Monoclinic InSb2Ga6Al3P12 from first principles

InSb2Ga6Al3P12 was modelled from InGa2AlP4 (Amm2; itself made from GaP by substitution) by replacing 66.7% of the In by Sb in an ordered pattern.

How was it computed?
Structure relaxed by r2SCAN in the program VASP. Relaxed separately: PBEsol (VASP) and the machine-learned potential PET-OMAD-S.

Computing times, on virtual CPUs of a shared Intel Xeon server
Method | k-points | One run
r2SCAN (VASP) | 4×4×4 | 4.5 min on 16 CPUs
PBEsol (VASP) | 4×4×4 | 3.5 min on 8 CPUs
HSEsol (VASP) | 2×2×2 | 10 min on 16 CPUs
PET-OMAD-S | n/a | under 1 s on 1 CPU
One run is the wall time to compute the 24-atom cell from scratch, at fixed geometry with those k-points, plus any analysis of its bands, orbitals and charges, which differs between methods.

The formation energy's elemental references include orthorhombic P. The density of states is a broadened average over interpolated bands, and can be 20% or more from the value at the Fermi level itself.

What does the calculation predict?
Property | r2SCAN | PBEsol | PET-OMAD-S
Formation energy (eV/atom) | −0.313 | −0.214 | −0.240
Volume per atom (Å³) | 21.81 | 21.62 | 21.51
Bulk modulus (GPa) | n/a | n/a | 63
Density of states within 0.4 eV of E_F (states/eV per atom) | 0.12 | 0.15 | n/a

It has no band gap in r2SCAN.

What is known of its stability?
At 0 K, PET-OMAD-S finds no imaginary vibration at the zone centre.

Where are the atoms?
The crystal is monoclinic, C2 (No. 5), with a = 10.867 Å, b = 11.362 Å, c = 8.953 Å, β = 108.7°. Its sites are Al 4c (0.1676, 0.4950, 0.168), 2b (0, 0.0097, 1/2); P 4c (0.0916, 0.6205, 0.334), 4c (0.0819, 0.1510, 0.359), 4c (0.2478, 0.6246, 0.010), 2a (0, 0.8180, 0), 4c (0.1859, 0.3785, 0.686), 2a (0, 0.3723, 0), 4c (0.3399, 0.3751, 0.335); Ga 4c (0.4170, 0.2325, 0.180), 4c (0.0890, 0.2555, 0.831), 4c (0.2586, 0.2612, 0.513); Sb 4c (0.1235, 0.0096, 0.138); In 2b (0, 0.4927, 1/2).